Relaxed structures: LaOCl

In LaOCl, every Cl atom was replaced by F or I. Each began in the structure of LaOCl, and the atoms and the lattice relaxed within its symmetry.

LaOCl (P4/nmm), relaxed in PBE (SIESTA):
{"group": "P4/nmm", "origin": 2, "cell": {"a": 4.145, "c": 6.985}, "sites": [["Cl", "2c", 0.25, 0.25, 0.369], ["La", "2c", 0.25, 0.25, 0.8253], ["O", "2a", 0.25, 0.75, 0]]}

LaOF (P4/nmm), unstable to distortion according to a learned potential, relaxed in PBE (SIESTA):
{"group": "P4/nmm", "origin": 2, "cell": {"a": 4.028, "c": 6.05}, "sites": [["F", "2c", 0.25, 0.25, 0.3878], ["La", "2c", 0.25, 0.25, 0.7928], ["O", "2a", 0.25, 0.75, 0]]}

LaOI (P4/nmm), relaxed in PBE (SIESTA):
{"group": "P4/nmm", "origin": 2, "cell": {"a": 4.179, "c": 9.926}, "sites": [["I", "2c", 0.25, 0.25, 0.3146], ["La", "2c", 0.25, 0.25, 0.8791], ["O", "2a", 0.25, 0.75, 0]]}
